Orthorhombic CoAgSi2 from first principles

The starting structure is that of PtGe (Pnma), with Pt replaced by equal parts of Co and Ag and Ge replaced by Si in one ordered arrangement.

How was it computed?
Quantum ESPRESSO relaxed the cell in PBEsol, with GBRV 1.5 ultrasoft PBEsol pseudopotentials, cutoffs of 50 Ry for the orbitals and 400 Ry for the density, and Gaussian smearing of 0.1 eV. A copy was also relaxed with the machine-learned potential MACE-MPA-0.

Computing times, on virtual CPUs of a shared server
Method | k-points | One run
PBEsol (Quantum ESPRESSO) | 11×6×7 | 2.9 min on 8 CPUs
r2SCAN (VASP) | 11×6×7 | not given
MACE-MPA-0 | n/a | under 1 s on 1 CPU
One run is the wall time to compute the 8-atom cell from scratch, at fixed geometry with those k-points, plus any analysis of its bands, orbitals and charges, which differs between methods.

The density of states is a broadened average over interpolated bands, and can be 20% or more from the value at the Fermi level itself. The properties listed below are for a state with no moment on Co.

Where are the atoms?
The crystal is orthorhombic (Pmc21). Its primitive cell in extended XYZ format, in Å:
8
Lattice="0 0 3.3508 6.0922 0 0 0 5.3756 0" pbc="T T T"
Si 1.709 0.895 0
Si 0.763 4.398 1.675
Si 4.384 3.582 0
Si 5.329 1.711 1.675
Co 5.717 0.045 0
Co 0.375 2.733 0
Ag 3.461 0.037 1.675
Ag 2.632 2.725 1.675

What is known of its stability?
At 0 K, MACE-MPA-0 finds it unstable, with imaginary vibration in a supercell of 32 atoms (down to 69i cm⁻¹).

What does the calculation predict?
Formation energy (eV/atom): PBEsol gives −0.180, MACE-MPA-0 gives −0.099
Volume per atom (Å³): PBEsol gives 13.72, MACE-MPA-0 gives 13.97
Bulk modulus (GPa): MACE-MPA-0 gives 119
Density of states at E_F (states/eV per atom): PBEsol gives 0.37

It has no band gap in PBEsol.